Mn3Fe2Co2 (R3m)

The starting structure is that of Fe (Fm-3m), with 3/7 of the Fe replaced by Mn and 2/7 of the Fe replaced by Co in one ordered arrangement.

Our DFT code relaxed the cell in r2SCAN, with our DFT code's soft PAW datasets, plane waves to 500 eV, Gaussian smearing of 0.1 eV. A copy was also relaxed with the hybrid HSE06 (our DFT code) and PBEsol (our DFT code).

Computing times, on virtual CPUs of a shared Intel Xeon server
Method | k-points | One run
r2SCAN (our DFT code) | 17×17×17 | 3.4 min on 4 CPUs
r2SCAN (VASP) | 17×17×17 | not given
PBEsol (our DFT code) | 17×17×17 | 1.7 min on 4 CPUs
r2SCAN+rVV10 (our DFT code) | 17×17×17 | 3.1 min on 2 CPUs
HSE06 (our DFT code) | 14×14×14 | 2.4 min on 16 CPUs
One run is the wall time to compute the 7-atom cell from scratch, at fixed geometry with those k-points, plus any analysis of its bands, orbitals and charges, which differs between methods.

The properties listed below are for a state with no moment on Co, Fe or Mn. Bulk Mn3Fe2Co2 was computed without spin, since parallel spins gain little or nothing in it. At its relaxed geometry under PBEsol, an antiparallel start keeps its moments and ends about 10 meV per magnetic atom lower, which may be the k-mesh's error, so whether it is magnetic is left open. The formation energy's elemental references include antiferromagnetic fcc Mn. HSE06 tends to make a metal's bands too wide and its moments too large, so a GGA is often nearer to measurement. The density of states is a broadened average over interpolated bands, and can be 20% or more from the value at the Fermi level itself. The k-mesh alone can make changes of about 3% in the density of states, so its trend here is hardly resolved. A review of the runs doubts the formation energy from r2SCAN (our DFT code) and r2SCAN+rVV10 (our DFT code), as a missing or small moment may come from starting with too little spin, or none.

data_Mn3Fe2Co2
_symmetry_space_group_name_H-M 'R3m'
_symmetry_Int_Tables_number 160
_cell_length_a 2.425
_cell_length_b 2.425
_cell_length_c 41.778
_cell_angle_alpha 90
_cell_angle_beta 90
_cell_angle_gamma 120
loop_
_atom_site_label
_atom_site_fract_x
_atom_site_fract_y
_atom_site_fract_z
Mn1 0 0 0.0008
Mn2 0 0 0.1426
Mn3 0 0 0.5721
Fe1 0 0 0.7135
Fe2 0 0 0.2852
Co1 0 0 0.4288
Co2 0 0 0.857

At 0 K, the machine-learned potential SevenNet-0 finds no imaginary vibration at the zone centre. In r2SCAN it is unstable against its elements.

Property | Method and value
Formation energy (eV/atom) | r2SCAN gives 0.538, PBEsol gives 0.026
Volume per atom (Å³) | r2SCAN gives 10.13, HSE06 gives 9.93, PBEsol gives 10.06
Density of states at E_F (states/eV per atom) | r2SCAN gives 1.42, HSE06 gives 0.83, PBEsol gives 1.48

It has no band gap in r2SCAN, and the states at the Fermi level are mainly Mn d, Fe d and Co d. It has none in HSE06 either. The force field MEAM disagrees on the volume per atom, giving 11.75 Å³.